Relaxed structures: SrCu

In SrCu, a fraction x of the Cu atoms was replaced by Pd. Every composition used one cell of 8 atoms with 4 of these sites, and the atoms and the lattice relaxed.

SrCu (C2/m), relaxed in PBEsol (Quantum ESPRESSO):
{"group": "C2/m", "cell": {"a": 7.366, "b": 4.249, "c": 7.973, "beta": 107.76}, "sites": [["Cu", "4i", 0.1668, 0.5, 0.0005], ["Sr", "4i", 0.0853, 0, 0.2573]]}

Sr2CuPd (Cm), relaxed in PBEsol (Quantum ESPRESSO):
{"group": "Cm", "cell": {"a": 7.521, "b": 4.341, "c": 7.991, "beta": 108.44}, "sites": [["Cu", "2a", 0.3332, 0, 0.9992], ["Pd", "2a", 0.1668, 0.5, 0.0009], ["Sr", "2a", 0.0848, 0, 0.2526], ["Sr", "2a", 0.4153, 0.5, 0.7473]]}

SrPd (C2/m), relaxed in PBEsol (Quantum ESPRESSO):
{"group": "C2/m", "cell": {"a": 7.721, "b": 4.458, "c": 7.986, "beta": 108.64}, "sites": [["Pd", "4i", 0.1669, 0.5, 0.0009], ["Sr", "4i", 0.0823, 0, 0.2483]]}
